Relaxed structures: Ge3Sb2Se2Te4

In Ge3Sb2Se2Te4, every Sb atom was replaced by Sc or Bi. Each began in the structure of Ge3Sb2Se2Te4, and the atoms and the lattice relaxed within its symmetry.

Ge3Sb2Se2Te4 (R3m), relaxed in rev-vdW-DF2 (VASP):
{"group": "R3m", "cell": {"a": 4.14, "c": 62.418}, "sites": [["Ge", "3a", 0, 0, 0.2716], ["Ge", "3a", 0, 0, 0.3504], ["Ge", "3a", 0, 0, 0.5453], ["Sb", "3a", 0, 0, 0.0811], ["Sb", "3a", 0, 0, 0.8144], ["Se", "3a", 0, 0, 0.6241], ["Se", "3a", 0, 0, 0.9979], ["Te", "3a", 0, 0, 0.177], ["Te", "3a", 0, 0, 0.4481], ["Te", "3a", 0, 0, 0.7188], ["Te", "3a", 0, 0, 0.9023]]}

Ge3Sc2Se2Te4 (R3m), relaxed in rev-vdW-DF2 (VASP):
{"group": "R3m", "cell": {"a": 3.999, "c": 63.613}, "sites": [["Ge", "3a", 0, 0, 0.4574], ["Ge", "3a", 0, 0, 0.6467], ["Ge", "3a", 0, 0, 0.7291], ["Sc", "3a", 0, 0, 0.1894], ["Sc", "3a", 0, 0, 0.9146], ["Se", "3a", 0, 0, 0.0004], ["Se", "3a", 0, 0, 0.3758], ["Te", "3a", 0, 0, 0.0997], ["Te", "3a", 0, 0, 0.2742], ["Te", "3a", 0, 0, 0.552], ["Te", "3a", 0, 0, 0.8298]]}

Ge3Bi2Se2Te4 (R3m), relaxed in rev-vdW-DF2 (VASP):
{"group": "R3m", "cell": {"a": 4.181, "c": 62.843}, "sites": [["Bi", "3a", 0, 0, 0.0799], ["Bi", "3a", 0, 0, 0.8155], ["Ge", "3a", 0, 0, 0.272], ["Ge", "3a", 0, 0, 0.3489], ["Ge", "3a", 0, 0, 0.5466], ["Se", "3a", 0, 0, 0.6241], ["Se", "3a", 0, 0, 0.9968], ["Te", "3a", 0, 0, 0.179], ["Te", "3a", 0, 0, 0.4481], ["Te", "3a", 0, 0, 0.7168], ["Te", "3a", 0, 0, 0.9033]]}
